Relaxed structures: SrGaSb

In SrGaSb, every Sb atom was replaced by P or As. Each began in the structure of SrGaSb, and the atoms and the lattice relaxed within its symmetry.

SrGaSb (P3m1), relaxed in PBEsol (VASP):
{"group": "P3m1", "cell": {"a": 4.423, "c": 5.053}, "sites": [["Ga", "1b", "1/3", "2/3", 0.3576], ["Sb", "1c", "2/3", "1/3", 0.5779], ["Sr", "1a", 0, 0, 0.0032]]}

SrGaSb (P3m1), relaxed in BEEF-vdW (VASP):
{"group": "P3m1", "cell": {"a": 4.541, "c": 5.203}, "sites": [["Ga", "1b", "1/3", "2/3", 0.3578], ["Sb", "1c", "2/3", "1/3", 0.583], ["Sr", "1a", 0, 0, 0.9979]]}

SrGaSb (P3m1), relaxed in AM05 (Quantum ESPRESSO):
{"group": "P3m1", "cell": {"a": 4.431, "c": 5.063}, "sites": [["Ga", "1b", "1/3", "2/3", 0.3588], ["Sb", "1c", "2/3", "1/3", 0.577], ["Sr", "1a", 0, 0, 0.003]]}

SrGaSb (P3m1), relaxed in revTPSS (VASP):
{"group": "P3m1", "cell": {"a": 4.453, "c": 5.063}, "sites": [["Ga", "1b", "1/3", "2/3", 0.3583], ["Sb", "1c", "2/3", "1/3", 0.5755], ["Sr", "1a", 0, 0, 0.0049]]}

SrGaP (P3m1), relaxed in PBEsol (VASP):
{"group": "P3m1", "cell": {"a": 4.003, "c": 5.129}, "sites": [["Ga", "1b", "1/3", "2/3", 0.3903], ["P", "1c", "2/3", "1/3", 0.5849], ["Sr", "1a", 0, 0, 0.9635]]}

SrGaP (P3m1), relaxed in BEEF-vdW (VASP):
{"group": "P3m1", "cell": {"a": 4.093, "c": 5.266}, "sites": [["Ga", "1b", "1/3", "2/3", 0.3904], ["P", "1c", "2/3", "1/3", 0.5924], ["Sr", "1a", 0, 0, 0.9559]]}

SrGaP (P3m1), relaxed in AM05 (Quantum ESPRESSO):
{"group": "P3m1", "cell": {"a": 4.012, "c": 5.138}, "sites": [["Ga", "1b", "1/3", "2/3", 0.3911], ["P", "1c", "2/3", "1/3", 0.5849], ["Sr", "1a", 0, 0, 0.9628]]}

SrGaAs (P3m1), relaxed in PBEsol (VASP):
{"group": "P3m1", "cell": {"a": 4.164, "c": 5.053}, "sites": [["As", "1c", "2/3", "1/3", 0.584], ["Ga", "1b", "1/3", "2/3", 0.3795], ["Sr", "1a", 0, 0, 0.9752]]}

SrGaAs (P3m1), relaxed in BEEF-vdW (VASP):
{"group": "P3m1", "cell": {"a": 4.271, "c": 5.203}, "sites": [["As", "1c", "2/3", "1/3", 0.5911], ["Ga", "1b", "1/3", "2/3", 0.38], ["Sr", "1a", 0, 0, 0.9676]]}

SrGaAs (P3m1), relaxed in AM05 (Quantum ESPRESSO):
{"group": "P3m1", "cell": {"a": 4.167, "c": 5.066}, "sites": [["As", "1c", "2/3", "1/3", 0.5837], ["Ga", "1b", "1/3", "2/3", 0.3808], ["Sr", "1a", 0, 0, 0.9742]]}

SrGaAs (P3m1), relaxed in revTPSS (VASP):
{"group": "P3m1", "cell": {"a": 4.199, "c": 5.06}, "sites": [["As", "1c", "2/3", "1/3", 0.5825], ["Ga", "1b", "1/3", "2/3", 0.3789], ["Sr", "1a", 0, 0, 0.9773]]}

SrGaAs (P3m1), held on the lattice of SrGaSb, relaxed in r2SCAN (VASP):
{"group": "P3m1", "cell": {"a": 4.438, "c": 5.206}, "sites": [["As", "1c", "2/3", "1/3", 0.5895], ["Ga", "1b", "1/3", "2/3", 0.3841], ["Sr", "1a", 0, 0, 0.9651]]}

SrGaAs (P3m1), held on the lattice of SrGaSb, relaxed in PBEsol (VASP):
{"group": "P3m1", "cell": {"a": 4.423, "c": 5.053}, "sites": [["As", "1c", "2/3", "1/3", 0.586], ["Ga", "1b", "1/3", "2/3", 0.3827], ["Sr", "1a", 0, 0, 0.97]]}

SrGaAs (P3m1), held on the lattice of SrGaSb, relaxed in BEEF-vdW (VASP):
{"group": "P3m1", "cell": {"a": 4.541, "c": 5.204}, "sites": [["As", "1c", "2/3", "1/3", 0.5986], ["Ga", "1b", "1/3", "2/3", 0.3831], ["Sr", "1a", 0, 0, 0.957]]}

SrGaAs (P3m1), held on the lattice of SrGaSb, relaxed in AM05 (Quantum ESPRESSO):
{"group": "P3m1", "cell": {"a": 4.43, "c": 5.063}, "sites": [["As", "1c", "2/3", "1/3", 0.5859], ["Ga", "1b", "1/3", "2/3", 0.3843], ["Sr", "1a", 0, 0, 0.9685]]}

SrGaAs (P3m1), held on the lattice of SrGaSb, relaxed in revTPSS (VASP):
{"group": "P3m1", "cell": {"a": 4.453, "c": 5.062}, "sites": [["As", "1c", "2/3", "1/3", 0.5845], ["Ga", "1b", "1/3", "2/3", 0.3821], ["Sr", "1a", 0, 0, 0.9721]]}
